Relaxed structures: Y2CS

In Y2CS, one C atom in 7 was replaced by N, Si or P. All runs used one cell of 28 atoms, in which the atoms and the lattice relaxed.

Y2CS (R-3m), relaxed in r2SCAN+D3(BJ) (our DFT code):
{"group": "R-3m", "cell": {"a": 3.705, "c": 18.983}, "sites": [["C", "3a", 0, 0, 0], ["S", "3b", 0, 0, 0.5], ["Y", "6c", 0, 0, 0.2628]]}

Y2CS (R-3m), relaxed in HSE06 (our DFT code):
{"group": "R-3m", "cell": {"a": 3.71, "c": 19.035}, "sites": [["C", "3a", 0, 0, 0], ["S", "3b", 0, 0, 0.5], ["Y", "6c", 0, 0, 0.2633]]}

Y2CS (R-3m), relaxed in LDA (CP2K):
{"group": "R-3m", "cell": {"a": 3.64, "c": 18.598}, "sites": [["C", "3a", 0, 0, 0], ["S", "3b", 0, 0, 0.5], ["Y", "6c", 0, 0, 0.2619]]}

N substituting for C in Y2CS (R-3m), 1 in 7, relaxed in r2SCAN (our DFT code):
{"group": "R-3", "cell": {"a": 9.803, "c": 18.993}, "sites": [["C", "18f", 0.0505, 0.8091, 0.6666], ["N", "3a", 0, 0, 0], ["S", "3b", 0, 0, 0.5], ["S", "18f", 0.0464, 0.8093, 0.1665], ["Y", "6c", 0, 0, 0.2628], ["Y", "18f", 0.0474, 0.8089, 0.9299], ["Y", "18f", 0.0475, 0.8092, 0.4043]]}

N substituting for C in Y2CS (R-3m), 1 in 7, relaxed in PBEsol (our DFT code):
{"group": "R-3", "cell": {"a": 9.695, "c": 18.754}, "sites": [["C", "18f", 0.0503, 0.8091, 0.6665], ["N", "3a", 0, 0, 0], ["S", "3b", 0, 0, 0.5], ["S", "18f", 0.0464, 0.8091, 0.1665], ["Y", "6c", 0, 0, 0.2622], ["Y", "18f", 0.0473, 0.8093, 0.9294], ["Y", "18f", 0.0476, 0.8094, 0.4048]]}

N substituting for C in Y2CS (R-3m), 1 in 7, relaxed in r2SCAN+D3(BJ) (our DFT code):
{"group": "R-3", "cell": {"a": 9.761, "c": 18.911}, "sites": [["C", "18f", 0.0504, 0.8091, 0.6666], ["N", "3a", 0, 0, 0], ["S", "3b", 0, 0, 0.5], ["S", "18f", 0.0464, 0.8093, 0.1665], ["Y", "6c", 0, 0, 0.2627], ["Y", "18f", 0.0474, 0.809, 0.9298], ["Y", "18f", 0.0476, 0.8093, 0.4044]]}

N substituting for C in Y2CS (R-3m), 1 in 7, relaxed in LDA (CP2K):
{"group": "R-3", "cell": {"a": 9.598, "c": 18.545}, "sites": [["C", "18f", 0.0504, 0.8093, 0.6665], ["N", "3a", 0, 0, 0], ["S", "3b", 0, 0, 0.5], ["S", "18f", 0.0463, 0.809, 0.1666], ["Y", "6c", 0, 0, 0.2619], ["Y", "18f", 0.0473, 0.8093, 0.9291], ["Y", "18f", 0.0475, 0.8094, 0.4051]]}

Si substituting for C in Y2CS (R-3m), 1 in 7, relaxed in r2SCAN (our DFT code):
{"group": "R-3", "cell": {"a": 9.981, "c": 19.165}, "sites": [["C", "18f", 0.0435, 0.2331, 0.6668], ["S", "3b", 0, 0, 0.5], ["S", "18f", 0.053, 0.2383, 0.1658], ["Si", "3a", 0, 0, 0], ["Y", "6c", 0, 0, 0.2634], ["Y", "18f", 0.0448, 0.2363, 0.4034], ["Y", "18f", 0.0527, 0.2564, 0.9259]]}

Si substituting for C in Y2CS (R-3m), 1 in 7, relaxed in PBEsol (our DFT code):
{"group": "R-3", "cell": {"a": 9.859, "c": 18.881}, "sites": [["C", "18f", 0.0439, 0.8102, 0.6668], ["S", "3b", 0, 0, 0.5], ["S", "18f", 0.0533, 0.8156, 0.1655], ["Si", "3a", 0, 0, 0], ["Y", "6c", 0, 0, 0.2627], ["Y", "18f", 0.0447, 0.8082, 0.4042], ["Y", "18f", 0.0533, 0.7962, 0.925]]}

Si substituting for C in Y2CS (R-3m), 1 in 7, relaxed in r2SCAN+D3(BJ) (our DFT code):
{"group": "R-3", "cell": {"a": 9.936, "c": 19.073}, "sites": [["C", "18f", 0.0435, 0.8103, 0.6669], ["S", "3b", 0, 0, 0.5], ["S", "18f", 0.0531, 0.815, 0.1657], ["Si", "3a", 0, 0, 0], ["Y", "6c", 0, 0, 0.2632], ["Y", "18f", 0.0447, 0.8084, 0.4035], ["Y", "18f", 0.0528, 0.7964, 0.9258]]}

Si substituting for C in Y2CS (R-3m), 1 in 7, relaxed in HSE06 (our DFT code):
{"group": "R-3", "cell": {"a": 9.965, "c": 19.138}, "sites": [["C", "18f", 0.0425, 0.2326, 0.6669], ["S", "3b", 0, 0, 0.5], ["S", "18f", 0.0532, 0.2384, 0.1658], ["Si", "3a", 0, 0, 0], ["Y", "6c", 0, 0, 0.2642], ["Y", "18f", 0.0453, 0.2366, 0.403], ["Y", "18f", 0.0527, 0.2566, 0.9266]]}

Si substituting for C in Y2CS (R-3m), 1 in 7, relaxed in LDA (CP2K):
{"group": "R-3", "cell": {"a": 9.755, "c": 18.668}, "sites": [["C", "18f", 0.0441, 0.8102, 0.6668], ["S", "3b", 0, 0, 0.5], ["S", "18f", 0.0533, 0.8157, 0.1654], ["Si", "3a", 0, 0, 0], ["Y", "6c", 0, 0, 0.2623], ["Y", "18f", 0.0447, 0.8081, 0.4045], ["Y", "18f", 0.0534, 0.7964, 0.9247]]}

P substituting for C in Y2CS (R-3m), 1 in 7, relaxed in r2SCAN (our DFT code):
{"group": "R-3", "cell": {"a": 9.948, "c": 19.087}, "sites": [["C", "18f", 0.0462, 0.8099, 0.6666], ["P", "3a", 0, 0, 0], ["S", "3b", 0, 0, 0.5], ["S", "18f", 0.0515, 0.8143, 0.1653], ["Y", "6c", 0, 0, 0.2631], ["Y", "18f", 0.0453, 0.8087, 0.404], ["Y", "18f", 0.052, 0.7963, 0.9267]]}

P substituting for C in Y2CS (R-3m), 1 in 7, relaxed in PBEsol (our DFT code):
{"group": "R-3", "cell": {"a": 9.835, "c": 18.829}, "sites": [["C", "18f", 0.0462, 0.8099, 0.6666], ["P", "3a", 0, 0, 0], ["S", "3b", 0, 0, 0.5], ["S", "18f", 0.0518, 0.8148, 0.1652], ["Y", "6c", 0, 0, 0.2625], ["Y", "18f", 0.0453, 0.8087, 0.4046], ["Y", "18f", 0.0522, 0.7969, 0.9261]]}

P substituting for C in Y2CS (R-3m), 1 in 7, relaxed in r2SCAN+D3(BJ) (our DFT code):
{"group": "R-3", "cell": {"a": 9.904, "c": 18.999}, "sites": [["C", "18f", 0.0461, 0.2363, 0.6666], ["P", "3a", 0, 0, 0], ["S", "3b", 0, 0, 0.5], ["S", "18f", 0.0516, 0.2371, 0.1653], ["Y", "6c", 0, 0, 0.263], ["Y", "18f", 0.0453, 0.2366, 0.4041], ["Y", "18f", 0.0521, 0.2556, 0.9266]]}

P substituting for C in Y2CS (R-3m), 1 in 7, relaxed in LDA (CP2K):
{"group": "R-3", "cell": {"a": 9.734, "c": 18.618}, "sites": [["C", "18f", 0.0463, 0.8099, 0.6665], ["P", "3a", 0, 0, 0], ["S", "3b", 0, 0, 0.5], ["S", "18f", 0.0518, 0.8149, 0.1651], ["Y", "6c", 0, 0, 0.2622], ["Y", "18f", 0.0452, 0.8087, 0.4049], ["Y", "18f", 0.0523, 0.7971, 0.9259]]}
